Relaxed structures: La4AsTe3

In La4AsTe3, every Te atom was replaced by S or Se. Each began in the structure of La4AsTe3, and the atoms and the lattice relaxed within its symmetry.

La4AsTe3 (R-3m), relaxed in PBEsol (VASP):
{"group": "R-3m", "cell": {"a": 4.437, "c": 44.394}, "sites": [["As", "3a", 0, 0, 0], ["La", "6c", 0, 0, 0.1247], ["La", "6c", 0, 0, 0.3698], ["Te", "3b", 0, 0, 0.5], ["Te", "6c", 0, 0, 0.2521]]}

La4AsS3 (R-3m), relaxed in PBEsol (VASP):
{"group": "R-3m", "cell": {"a": 4.168, "c": 40.595}, "sites": [["As", "3a", 0, 0, 0], ["La", "6c", 0, 0, 0.1264], ["La", "6c", 0, 0, 0.3769], ["S", "3b", 0, 0, 0.5], ["S", "6c", 0, 0, 0.2479]]}

La4AsSe3 (R-3m), relaxed in PBEsol (VASP):
{"group": "R-3m", "cell": {"a": 4.279, "c": 41.747}, "sites": [["As", "3a", 0, 0, 0], ["La", "6c", 0, 0, 0.1259], ["La", "6c", 0, 0, 0.3742], ["Se", "3b", 0, 0, 0.5], ["Se", "6c", 0, 0, 0.2495]]}

La4AsSe3 (R-3m), held on the lattice of La4AsTe3, relaxed in r2SCAN (VASP):
{"group": "R-3m", "cell": {"a": 4.504, "c": 45.101}, "sites": [["As", "3a", 0, 0, 0], ["La", "6c", 0, 0, 0.1268], ["La", "6c", 0, 0, 0.3724], ["Se", "3b", 0, 0, 0.5], ["Se", "6c", 0, 0, 0.2491]]}

La4AsSe3 (R-3m), held on the lattice of La4AsTe3, relaxed in PBEsol (VASP):
{"group": "R-3m", "cell": {"a": 4.437, "c": 44.394}, "sites": [["As", "3a", 0, 0, 0], ["La", "6c", 0, 0, 0.1264], ["La", "6c", 0, 0, 0.3731], ["Se", "3b", 0, 0, 0.5], ["Se", "6c", 0, 0, 0.2493]]}
